Relaxed structures: HFeS2

Hydrostatic pressure was applied to HFeS2. The atoms and the lattice relaxed at each pressure.

HFeS2 (Cmcm), unstable to distortion according to a learned potential, relaxed in PBEsol (GPAW) (doubtful):
{"group": "Cmcm", "cell": {"a": 3.338, "b": 14.655, "c": 4.368}, "sites": [["Fe", "4c", 0, 0.3237, 0.25], ["H", "4a", 0, 0, 0], ["S", "4c", 0, 0.082, 0.75], ["S", "4c", 0, 0.2839, 0.75]]}

HFeS2 (Cmcm), unstable to distortion according to a learned potential, relaxed in PBE (SIESTA) (doubtful):
{"group": "Cmcm", "cell": {"a": 3.379, "b": 14.822, "c": 4.45}, "sites": [["Fe", "4c", 0, 0.3237, 0.25], ["H", "4a", 0, 0, 0], ["S", "4c", 0, 0.0811, 0.75], ["S", "4c", 0, 0.2847, 0.75]]}

HFeS2 (Cmcm), at 3 GPa, relaxed in PBEsol (GPAW) (doubtful):
{"group": "Cmcm", "cell": {"a": 3.302, "b": 14.558, "c": 4.335}, "sites": [["Fe", "4c", 0, 0.324, 0.25], ["H", "4a", 0, 0, 0], ["S", "4c", 0, 0.0818, 0.75], ["S", "4c", 0, 0.285, 0.75]]}

HFeS2 (Cmcm), at 3 GPa, relaxed in PBE (SIESTA) (doubtful):
{"group": "Cmcm", "cell": {"a": 3.339, "b": 14.712, "c": 4.414}, "sites": [["Fe", "4c", 0, 0.3239, 0.25], ["H", "4a", 0, 0, 0], ["S", "4c", 0, 0.0809, 0.75], ["S", "4c", 0, 0.2857, 0.75]]}

HFeS2 (Cmcm), at 6 GPa, relaxed in PBEsol (GPAW) (doubtful):
{"group": "Cmcm", "cell": {"a": 3.267, "b": 14.475, "c": 4.306}, "sites": [["Fe", "4c", 0, 0.3241, 0.25], ["H", "4a", 0, 0, 0], ["S", "4c", 0, 0.0815, 0.75], ["S", "4c", 0, 0.286, 0.75]]}

HFeS2 (Cmcm), at 6 GPa, relaxed in PBE (SIESTA) (doubtful):
{"group": "Cmcm", "cell": {"a": 3.303, "b": 14.622, "c": 4.378}, "sites": [["Fe", "4c", 0, 0.324, 0.25], ["H", "4a", 0, 0, 0], ["S", "4c", 0, 0.0807, 0.75], ["S", "4c", 0, 0.2868, 0.75]]}

HFeS2 (Cmcm), at 9 GPa, relaxed in PBEsol (GPAW) (doubtful):
{"group": "Cmcm", "cell": {"a": 3.232, "b": 14.414, "c": 4.28}, "sites": [["Fe", "4c", 0, 0.3243, 0.25], ["H", "4a", 0, 0, 0], ["S", "4c", 0, 0.0811, 0.75], ["S", "4c", 0, 0.287, 0.75]]}

HFeS2 (Cmcm), at 9 GPa, relaxed in PBE (SIESTA) (doubtful):
{"group": "Cmcm", "cell": {"a": 3.272, "b": 14.53, "c": 4.35}, "sites": [["Fe", "4c", 0, 0.3243, 0.25], ["H", "4a", 0, 0, 0], ["S", "4c", 0, 0.0805, 0.75], ["S", "4c", 0, 0.2877, 0.75]]}

HFeS2 (Cmcm), at 12 GPa, relaxed in PBEsol (GPAW) (doubtful):
{"group": "Cmcm", "cell": {"a": 3.198, "b": 14.358, "c": 4.258}, "sites": [["Fe", "4c", 0, 0.3244, 0.25], ["H", "4a", 0, 0, 0], ["S", "4c", 0, 0.0808, 0.75], ["S", "4c", 0, 0.288, 0.75]]}

HFeS2 (Cmcm), at 12 GPa, relaxed in PBE (SIESTA) (doubtful):
{"group": "Cmcm", "cell": {"a": 3.238, "b": 14.454, "c": 4.325}, "sites": [["Fe", "4c", 0, 0.3243, 0.25], ["H", "4a", 0, 0, 0], ["S", "4c", 0, 0.0802, 0.75], ["S", "4c", 0, 0.2886, 0.75]]}
